Crystal record: Mn5Pd (Pmmm)

This crystal was built from Fe5Co (P2/m) by replacing Fe by Mn, then replacing Co by Pd.

How was it computed?
VASP relaxed the cell in r2SCAN, with PBE PAW potentials (Mn_pv, Pd), a 500 eV cutoff, Gaussian smearing of 0.1 eV. That geometry also served for RPA@r2SCAN (VASP). A copy was also relaxed with PBEsol (VASP) and the machine-learned potential SevenNet-l3i5.

Computing times, on virtual CPUs of a shared Intel Xeon server
Method | k-points | One run
r2SCAN (VASP) | 16×10×6 | not given
r2SCAN (GPAW) | 16×10×6 | 6.4 min on 8 CPUs
PBEsol (VASP) | 16×10×6 | not given
TASK (VASP) | 16×10×6 | not given
RPA@r2SCAN (VASP) | n/a | not given
SevenNet-l3i5 | n/a | under 1 s on 1 CPU
PBEsol+DMFT (w2dynamics) | 16×10×6 | not given
One run is the wall time to compute the 6-atom cell from scratch, at fixed geometry with those k-points, plus any analysis of its bands, orbitals and charges, which differs between methods. The RPA's time for a cell covers about twenty starts of its program, on the primitive cell and several k-meshes, which count as one run. DMFT's k-points and times are for primitive cells, which can have fewer atoms, and one run covers its bands and all the iterations of its loop.

The properties listed below are for a state with no moment on Mn. The formation energy's elemental references include antiferromagnetic fcc Mn. The RPA's numerical error is about 5 meV per atom in a crystal with a clear gap and 15 in one without, or at times three times that, so it doesn't resolve smaller differences. Its formation energies count from magnetic elements whose own energies can be 0.1 to 0.2 eV per atom off. The density of states is a broadened average over interpolated bands, and can be 20% or more from the value at the Fermi level itself. A review of the runs doubts the formation energy from r2SCAN (VASP), as a missing or small moment may come from starting with too little spin, or none.

What does the calculation predict?
Property | Method and value
Formation energy (eV/atom) | r2SCAN gives 0.544, PBEsol gives 0.092, RPA@r2SCAN gives 0.124, SevenNet-l3i5 gives 0.097
Volume per atom (Å³) | r2SCAN gives 11.28, PBEsol gives 11.13, SevenNet-l3i5 gives 12.18
Density of states at E_F (states/eV per atom) | r2SCAN gives 0.95, PBEsol gives 1.03

It has no band gap in r2SCAN, and the states at the Fermi level are mainly Mn d. Dynamical mean-field theory (PBEsol+DMFT in w2dynamics; U = 6 eV and J = 0.76 eV on Mn d; U = 5.1 eV and J = 0.7 eV on Pd d) describes the paramagnet at 600 K. Such results depend on U and J. The paramagnet is a Fermi liquid. It has a mass enhancement of 1.8 and unscreened d moments of up to 0.9 μB.

What is known of its stability?
At 0 K, SevenNet-l3i5 finds it unstable, with imaginary vibration at the zone centre (down to 102i cm⁻¹). In r2SCAN it is unstable against its elements.

Where are the atoms?
Orthorhombic, Pmmm (No. 47), with a = 2.508 Å, b = 3.916 Å, c = 6.888 Å
Mn 1a (0, 0, 0), 2s (1/2, 0, 0.315), 2t (1/2, 1/2, 0.157)
Pd 1g (0, 1/2, 1/2)